Trigonal Li4AuInSn2 from first principles

This crystal was modelled from Li4AgInSn2 (R-3m; itself made from Li2ZnSn by substitution) by replacing Ag by Au.

Structure relaxed by PBE in the program GPAW. Relaxed separately: the machine-learned potential PET-MAD-S 1.6 and PBE+D3(BJ) (VASP).

Computing times, on virtual CPUs of a shared server
Method | k-points | One run
PBE (GPAW) | 9×9×9 | 3.5 min on 6 CPUs
PBE+D3(BJ) (VASP) | 9×9×9 | not given
SCAN (VASP) | 9×9×9 | not given
PET-MAD-S 1.6 | n/a | 1.1 s on 1 CPU
One run is the wall time to compute the 8-atom cell from scratch, at fixed geometry with those k-points, plus any analysis of its bands, orbitals and charges, which differs between methods.

A machine-learned potential finds that this structure, once disturbed, distorts and gains at least 22 meV per atom. The density of states is a broadened average over interpolated bands, and can be 20% or more from the value at the Fermi level itself.

The crystal is trigonal (R-3m). Its primitive cell in JSON:
{"lattice_angstrom": [[2.3503, 0.0, -4.0709], [4.7006, 0.0, 0.0], [-2.3503, -7.6873, -1.357]], "species": ["Li", "Li", "Li", "Li", "Au", "In", "Sn", "Sn"], "fractional": [[0.3717, 0.2565, 0.8848], [0.6283, 0.7435, 0.1152], [0.8798, 0.2403, 0.3605], [0.1202, 0.7597, 0.6395], [0.0, 0.0, 0.0], [0.5, 0.0, 0.5], [0.2506, 0.4988, 0.2481], [0.7494, 0.5012, 0.7519]]}

Property | Method and value
Formation energy (eV/atom) | PBE gives −0.380, PET-MAD-S 1.6 gives −0.390
Volume per atom (Å³) | PBE gives 18.39, PET-MAD-S 1.6 gives 17.96, PBE+D3(BJ) gives 17.16
Density of states at E_F (states/eV per atom) | PBE gives 0.31, PBE+D3(BJ) gives 0.29

It has no band gap in PBE.

At 0 K, PET-MAD-S 1.6 finds almost no stiffness against one strain.